Ta2Si3C2Ge3 (Imm2)

Ta2Si3C2Ge3 was built from Sn2Si3C2Ge3 (Imm2; itself made from SiGe by substitution) by replacing Sn by Ta.

How was it computed?
The geometry is from PBE (VASP, 520 eV cutoff) under symmetry constraints.

Computing times, on virtual CPUs of a shared server
Method | k-points | One run
PBE (VASP) | 10×10×10 | 3.8 min on 12 CPUs
One run is the wall time to compute the 10-atom cell from scratch, at fixed geometry with those k-points, plus any analysis of its bands, orbitals and charges, which differs between methods.

The cell's proportions changed by 45% as it relaxed. A machine-learned potential finds that this structure, once disturbed, distorts and gains at least 63 meV per atom. The density of states is a broadened average over interpolated bands, and can be 20% or more from the value at the Fermi level itself. The formation energy's elemental references include diamond-cubic C.

Where are the atoms?
The crystal is orthorhombic (Imm2). Its primitive cell in extended XYZ format, in Å:
10
Lattice="0 -3.0149 0 -3.1969 0 0 1.5984 -1.5074 -16.8698" pbc="T T T"
C -1.598 -3.015 -1.838
C -1.598 -3.015 -8.398
Si 0 -3.015 -0.781
Si -1.598 -1.507 -2.957
Si -1.598 -1.507 -9.434
Ge 0 -1.507 -4.794
Ge 0 -1.507 -11.332
Ge -1.598 -3.015 -15.725
Ta 0 -3.015 -7.066
Ta 0 -3.015 -13.588

What does the calculation predict?
Property | PBE
Formation energy (eV/atom) | 0.298
Volume per atom (Å³) | 16.26
Density of states at E_F (states/eV per atom) | 0.39

It has no band gap in PBE. The machine-learned potential PET-MAD-S 1.6 has no result, as it relaxes the parent to another structure.

What is known of its stability?
In PBE it is unstable against its elements.